Computed properties of CaPt2AlSi (P4/nmm)

The starting structure is a calculated one from the Open Quantum Materials Database.

Structure relaxed by r2SCAN in our DFT code. Also run on that structure: the hybrid HSE06 (our DFT code). Relaxed separately: PBEsol (our DFT code) and the machine-learned potential PET-OMat-S.

Computing times, on virtual CPUs of a shared AMD EPYC server
Method | k-points | One run
r2SCAN (our DFT code) | 7×7×3 | 43 s on 1 CPU
r2SCAN (VASP) | 7×7×3 | not given
PBEsol (our DFT code) | 7×7×3 | 25 s on 1 CPU
r2SCAN+SOC (our DFT code) | 7×7×3 | 1.9 min on 1 CPU
HSE06 (our DFT code) | 7×7×3 | 67 s on 4 CPUs
HSE12 (our DFT code) | 7×7×3 | 66 s on 4 CPUs
PET-OMat-S | n/a | under 1 s on 1 CPU
One run is the wall time to compute the 10-atom cell from scratch, at fixed geometry with those k-points, plus any analysis of its bands, orbitals and charges, which differs between methods.

HSE06 tends to make a metal's bands too wide and its moments too large, so a GGA is often nearer to measurement. The density of states is a broadened average over interpolated bands, and can be 20% or more from the value at the Fermi level itself.

The crystal is tetragonal (P4/nmm). Its primitive cell in POSCAR format:
CaPt2AlSi
1.0
4.1628 0 0
0 4.1628 0
0 0 10.3493
Al Si Ca Pt
2 2 2 4
Direct
0 0 0.5
0.5 0.5 0.5
0.5 0 0.8736
0 0.5 0.1264
0.5 0 0.2443
0 0.5 0.7557
0 0 0
0.5 0.5 0
0.5 0 0.6417
0 0.5 0.3583

Property | r2SCAN | HSE06 | PBEsol | PET-OMat-S
Formation energy (eV/atom) | −1.089 | n/a | −1.020 | −1.014
Volume per atom (Å³) | 17.93 | n/a | 17.69 | 18.22
Bulk modulus (GPa) | n/a | n/a | 125 | 113
Density of states at E_F (states/eV per atom) | 0.55 | 0.47 | 0.58 | n/a
Highest phonon at Γ (cm⁻¹) | n/a | n/a | 372 | 359

It has no band gap in r2SCAN. It has none in HSE06 or HSE12 either.

At 0 K, PBEsol finds no imaginary vibration at the zone centre.